Relaxed structures: Nb3Ge

One point defect at a time was put into Nb3Ge: Nb vacancy; C interstitial. The perfect cell has 32 atoms. Its lattice was held, and the atoms relaxed.

A neutral Nb vacancy in Nb3Ge (Pm-3n), 32-atom cell, relaxed in PBEsol (Quantum ESPRESSO):
{"group": "I-4m2", "cell": {"a": 10.213, "c": 10.213}, "sites": [["Ge", "8i", 0, 0.2452, 0.8772], ["Ge", "8i", 0, 0.2519, 0.3764], ["Nb", "2a", 0, 0, 0], ["Nb", "2b", 0, 0, 0.5], ["Nb", "2c", 0, 0.5, 0.25], ["Nb", "4e", 0, 0, 0.2499], ["Nb", "4f", 0, 0.5, 0.5193], ["Nb", "16j", 0.1243, 0.2517, 0.1249], ["Nb", "16j", 0.126, 0.2474, 0.6249]]}

A neutral C interstitial in Nb3Ge (Pm-3n), 32-atom cell, relaxed in PBEsol (Quantum ESPRESSO):
33
Lattice="5.1063 5.1063 5.1063 -5.1063 5.1063 -5.1063 -5.1063 -5.1063 5.1063" pbc="T T T"
Nb -3.805 5.189 -2.553
Ge -2.553 2.618 -2.535
Nb -5.095 2.576 -1.257
Nb -7.66 1.133 -0.314
Ge -5.08 0.016 0.001
Ge -0.027 0.016 0.001
Nb -2.553 1.347 0.019
Nb -2.553 3.846 0.033
Nb -2.553 6.378 0.077
Nb -5.288 2.509 1.338
Nb 0.182 2.509 1.338
Nb -0.016 7.667 1.304
C -7.66 1.731 1.544
Ge -2.553 2.542 2.541
Nb -3.843 5.062 2.504
Nb -1.264 5.062 2.504
Ge -2.553 -2.495 2.55
Nb -3.835 0.04 2.611
Nb -1.272 0.04 2.611
Nb -6.407 0.083 2.554
Nb 1.269 5.21 2.586
Ge 2.553 2.91 3.016
Nb -5.117 -2.53 3.849
Nb -5.066 2.604 3.894
Nb -0.04 2.604 3.894
Ge -5.097 0.008 5.114
Ge -0.01 0.008 5.114
Nb -2.553 1.253 5.119
Nb -2.553 3.746 5.113
Nb -2.553 -1.337 5.177
Nb 2.553 3.924 5.301
Nb 0.016 2.561 6.41
Nb -1.268 0.103 7.692
